Relaxed structures: HfGe2

One point defect at a time was put into HfGe2: Ge vacancy (6-fold site); Hf interstitial. The perfect cell has 30 atoms. Its lattice was held, and the atoms relaxed.

A neutral Ge vacancy (6-fold site) in HfGe2 (Cmcm), 30-atom cell, relaxed in PBEsol (GPAW):
29
Lattice="0 -7.5197 -3.7838 0 -3.7598 7.5675 -7.3636 3.7598 1.8919" pbc="T T T"
Ge -0.953 -6.595 -1.877
Ge -3.74 -4.697 -1.931
Ge -3.7 -6.58 0
Ge -6.489 -4.695 -0.048
Hf -1.551 -4.673 -0.036
Ge -3.685 -2.82 -0.022
Ge -6.511 -0.957 0.009
Hf -1.542 -0.939 0.019
Ge -0.953 -6.564 1.877
Hf -5.851 -6.536 1.87
Ge -3.691 -4.695 1.892
Hf -5.83 -2.82 1.892
Ge -0.93 -2.82 1.892
Ge -3.691 -0.945 1.892
Hf -5.851 0.897 1.914
Hf -1.539 -8.46 3.784
Ge -3.711 -6.587 3.799
Ge -6.511 -4.683 3.774
Hf -1.542 -4.701 3.765
Ge -3.685 -2.82 3.805
Hf -1.551 -0.966 3.82
Ge -6.489 -0.945 3.832
Hf -5.857 -6.538 5.689
Ge -0.58 -6.409 5.671
Ge -3.678 -4.7 5.676
Ge -0.58 -2.991 5.681
Hf -5.857 -2.862 5.662
Ge -3.74 -0.942 5.715
Ge -3.711 -2.812 7.553

A neutral Hf interstitial in HfGe2 (Cmcm), 30-atom cell, relaxed in PBEsol (GPAW):
31
Lattice="0 -7.5197 -3.7838 0 -3.7598 7.5675 -7.3636 3.7598 1.8919" pbc="T T T"
Ge -0.961 -6.565 -1.909
Ge -3.672 -4.631 -1.843
Ge -3.675 -6.542 -0.082
Ge -6.564 -4.7 0
Hf -1.509 -4.7 0
Hf -1.538 -0.976 0.033
Ge -6.5 -0.913 -0.024
Ge -3.675 -2.858 0.082
Hf -5.861 -6.499 1.829
Ge -3.672 -4.769 1.843
Hf -5.89 -2.796 1.793
Ge -0.9 -6.61 1.888
Ge -0.961 -2.835 1.909
Ge -3.692 -0.94 1.892
Hf -5.89 0.916 1.991
Ge -3.824 -2.869 3.458
Hf -1.54 -4.743 3.74
Hf -1.54 -8.417 3.827
Ge -3.683 -6.58 3.784
Ge -6.275 -4.618 3.775
Ge -6.5 -0.967 3.808
Hf -1.538 -0.904 3.751
Ge -3.83 -0.614 5.61
Hf -5.861 -6.66 5.738
Ge -0.9 -6.549 5.679
Ge -3.83 -5.026 5.741
Hf -5.777 -2.82 5.676
Hf -2.82 -2.82 5.676
Ge -0.404 -2.82 5.676
Ge -6.275 -1.022 7.576
Ge -3.824 -2.771 7.893
